Hf2SnSe5Te (Cm)

The starting structure is that of HfSe2 (P-3m1), with 1/3 of the Hf replaced by Sn and 1/6 of the Se replaced by Te in one ordered arrangement.

Method
HSE06+D3: hybrid DFT (VASP), gave the structure
r2SCAN+D3(BJ): meta-GGA DFT (our DFT code), relaxed for itself
r2SCAN+rVV10: meta-GGA DFT (VASP), at the HSE06+D3 geometry
MS-PBEl: meta-GGA DFT (VASP), at the HSE06+D3 geometry

Computing times, on virtual CPUs of a shared AMD EPYC server
Method | k-points | One run
HSE06+D3 (VASP) | 4×4×2 | not given
r2SCAN+D3(BJ) (our DFT code) | 8×8×3 | 3.2 min on 1 CPU
r2SCAN+rVV10 (VASP) | 8×8×3 | not given
MS-PBEl (VASP) | 8×8×3 | not given
One run is the wall time to compute the 9-atom cell from scratch, at fixed geometry with those k-points, plus any analysis of its bands, orbitals and charges, which differs between methods. Semilocal runs correct the energies, forces and stresses of HSE06+D3 (VASP) for a coarse k-mesh, and a single run's time leaves them out.

Spin-orbit coupling is left out of the properties listed below, though the crystal holds Te. HSE06+D3 (VASP): In tests on layered crystals, this functional mostly had a layer's own lattice within 1%, but put the layers 2 to 3% too far apart. MS-PBEl is a meta-GGA “made simple”, meant for molecules on metals. MS-PBEl typically makes a semiconductor's gap 0.7 eV too narrow. The HSE06+D3 k-mesh is coarse, which can put its gap about 0.05 eV off.

Structure
The crystal is monoclinic (Cm). Its primitive cell in POSCAR format:
Hf2SnSe5Te
1.0
0 -3.8047 0
7.3295 1.9023 0.0598
-2.7297 0 8.8014
Se Sn Te Hf
5 1 1 2
Direct
0.1961 0.3921 0.1515
0.5275 0.055 0.8064
0.1354 0.2708 0.5187
0.852 0.7039 0.4697
0.4784 0.9568 0.1817
0.3304 0.6608 0.6623
0.8056 0.6111 0.8759
0.0157 0.0314 0.9994
0.659 0.3181 0.3345

Properties
Method | Band gap (eV) | Formation energy (eV/atom) | Volume per atom (Å³)
HSE06+D3 | 0.44 | n/a | 27.34
r2SCAN+D3(BJ) | 0.13 | −1.077 | 27.09
r2SCAN+rVV10 | 0.16 | n/a | n/a
MS-PBEl | 0.04 | n/a | n/a

In HSE06+D3 the valence edge is mainly Te p and Se p.

Stability
At 0 K, rVV10 in our DFT code finds no imaginary vibration at the zone centre.